Computed properties of ScInS2 (P-3m1)

This crystal was modelled from ScTe (P63/mmc) by making a 1 + 1 superlattice of Sc and In (0001) planes, then replacing Te by S.

How was it computed?
We optimised the atoms and lattice with plane-wave r2SCAN in VASP, keeping the symmetry. We then ran RPA@r2SCAN (VASP) on the result. For comparison we relaxed it with PBEsol (VASP).

Computing times, on virtual CPUs of a shared Intel Xeon server
Method | k-points | One run
r2SCAN (VASP) | 12×12×5 | 2 min on 1 CPU
PBEsol (VASP) | 12×12×5 | 40 s on 1 CPU
SCAN (VASP) | 12×12×5 | 3.8 min on 1 CPU
HSE06 (VASP) | 12×12×6 | 14 min on 16 CPUs
RPA@r2SCAN (VASP) | n/a | 44 min on 16 CPUs
One run is the wall time to compute the 4-atom cell from scratch, at fixed geometry with those k-points, plus any analysis of its bands, orbitals and charges, which differs between methods. HSE06 (VASP) takes its exact exchange from every second k-point along each axis. The RPA's time for a cell covers about twenty starts of its program, on the primitive cell and several k-meshes, which count as one run.

The formation energy's elemental references include the S8 molecule. The RPA's numerical error is about 5 meV per atom in a crystal with a clear gap and 15 in one without, or at times three times that, so it doesn't resolve smaller differences. The density of states is a broadened average over interpolated bands, and can be 20% or more from the value at the Fermi level itself.

Where are the atoms?
data_ScInS2
_symmetry_space_group_name_H-M 'P-3m1'
_symmetry_Int_Tables_number 164
_cell_length_a 3.743
_cell_length_b 3.743
_cell_length_c 7.61
_cell_angle_alpha 90
_cell_angle_beta 90
_cell_angle_gamma 120
loop_
_atom_site_label
_atom_site_fract_x
_atom_site_fract_y
_atom_site_fract_z
In1 0 0 0
Sc1 0 0 0.5
S1 0.3333 0.6667 0.3104

What does the calculation predict?
Property | r2SCAN | PBEsol | RPA@r2SCAN
Formation energy (eV/atom) | −1.478 | −1.303 | −1.551
Volume per atom (Å³) | 23.08 | 21.92 | n/a
Bulk modulus (GPa) | 52 | 53 | n/a
Density of states at E_F (states/eV per atom) | 0.03 | 0.09 | n/a
Shear modulus (GPa) | 22 | 23 | n/a
Debye temperature from elasticity (K) | 275 | 277 | n/a

It has no band gap in r2SCAN, and the states at the Fermi level are mainly Sc d, S p and In p.

What is known of its stability?
At 0 K, PBEsol finds no imaginary vibration at the zone centre, though the machine-learned potential PET-MAD-S 1.6 finds it unstable, with imaginary vibration at the zone centre (down to 29i cm⁻¹).